Relaxed structures: MnPSe3

Sheets with different numbers of (001) layers were taken from layered MnPSe3, stacked as in the bulk. Indices refer to the conventional cell of the ordered crystal (C2/m). Each sheet stands free in vacuum, and its atoms and in-plane lattice relaxed.

MnPSe3 (C2/m), spin-polarized, not the ground state, relaxed in rVV10:
{"group": "C2/m", "cell": {"a": 6.417, "b": 11.11, "c": 7.043, "beta": 107.33}, "sites": [["Mn", "4g", 0, 0.3322, 0], ["P", "4i", 0.0545, 0, 0.1682], ["Se", "4i", 0.2436, 0.5, 0.2527], ["Se", "8j", 0.2484, 0.3309, 0.7445]]}

A sheet of MnPSe3 (C2/m), 1 layer, spin-polarized, not the ground state, relaxed in rVV10:
10
Lattice="6.4219 -0.0015 0 -3.2096 5.5623 0 0 0 16.4357" pbc="T T F"
Se 4.26 -0.001 6.497
Se 1.081 1.872 6.497
Se -2.129 3.69 6.497
P 0 0 7.087
Mn 3.211 1.853 8.218
Mn 0.001 3.708 8.218
P 0 0 9.349
Se 2.162 -0.001 9.939
Se -1.08 1.872 9.939
Se 2.131 3.689 9.939

A sheet of MnPSe3 (C2/m), 2 layers, spin-polarized, not the ground state, relaxed in rVV10:
20
Lattice="6.4194 -0.0001 0 -3.2072 5.5608 0 0 0 23.1589" pbc="T T F"
Se 4.259 0.005 6.48
Se 1.085 1.878 6.484
Se -2.124 3.692 6.48
P 0.003 0.004 7.069
Mn 3.216 1.851 8.2
Mn -0.003 3.711 8.2
P 0.001 0.001 9.332
Se 5.337 1.874 9.924
Se 2.128 3.684 9.909
Se -1.043 5.559 9.924
Se 3.241 1.862 13.235
Se -0.006 3.738 13.235
Se 0.03 0.052 13.25
P 2.158 3.735 13.827
Mn 2.162 0.026 14.959
Mn -1.058 1.885 14.959
P 2.156 3.732 16.09
Se 4.282 0.045 16.679
Se 1.074 1.859 16.675
Se -2.101 3.732 16.679
